Relaxed structures: Li2BiNbO6

In Li2BiNbO6, one Nb atom in 4 was replaced by Zr, Sn or W. All runs used one cell of 40 atoms, in which the atoms and the lattice relaxed.

Zr substituting for Nb in Li2BiNbO6 (R-3), 1 in 4, spin-polarized, relaxed in PBE (Quantum ESPRESSO):
{"group": "R-3", "cell": {"a": 10.585, "c": 14.538}, "sites": [["Bi", "3a", 0, 0, 0], ["Bi", "9e", 0, 0.5, 0], ["Li", "6c", 0, 0, 0.2186], ["Li", "18f", 0.0027, 0.5001, 0.7823], ["Nb", "9d", 0, 0.5, 0.5], ["O", "18f", 0.0011, 0.6834, 0.759], ["O", "18f", 0.0047, 0.1844, 0.7561], ["O", "18f", 0.0144, 0.1714, 0.4208], ["O", "18f", 0.019, 0.8496, 0.9105], ["Zr", "3b", 0, 0, 0.5]]}

Sn substituting for Nb in Li2BiNbO6 (R-3), 1 in 4, spin-polarized, relaxed in PBE (Quantum ESPRESSO):
{"group": "R-3", "cell": {"a": 10.582, "c": 14.484}, "sites": [["Bi", "3a", 0, 0, 0], ["Bi", "9e", 0, 0.5, 0], ["Li", "6c", 0, 0, 0.2178], ["Li", "18f", 0.0039, 0.5029, 0.7821], ["Nb", "9d", 0, 0.5, 0.5], ["O", "18f", 0.0023, 0.6844, 0.7576], ["O", "18f", 0.0035, 0.1842, 0.7566], ["O", "18f", 0.0109, 0.1701, 0.4215], ["O", "18f", 0.0185, 0.8494, 0.9102], ["Sn", "3b", 0, 0, 0.5]]}

W substituting for Nb in Li2BiNbO6 (R-3), 1 in 4, relaxed in PBE (Quantum ESPRESSO):
{"group": "R-3", "cell": {"a": 10.533, "c": 14.586}, "sites": [["Bi", "3a", 0, 0, 0], ["Bi", "9e", 0, 0.5, 0], ["Li", "6c", 0, 0, 0.2138], ["Li", "18f", 0.0023, 0.5012, 0.7842], ["Nb", "9d", 0, 0.5, 0.5], ["O", "18f", 0.0016, 0.6829, 0.7586], ["O", "18f", 0.0036, 0.1841, 0.757], ["O", "18f", 0.0097, 0.1561, 0.4253], ["O", "18f", 0.0175, 0.8481, 0.9102], ["W", "3b", 0, 0, 0.5]]}
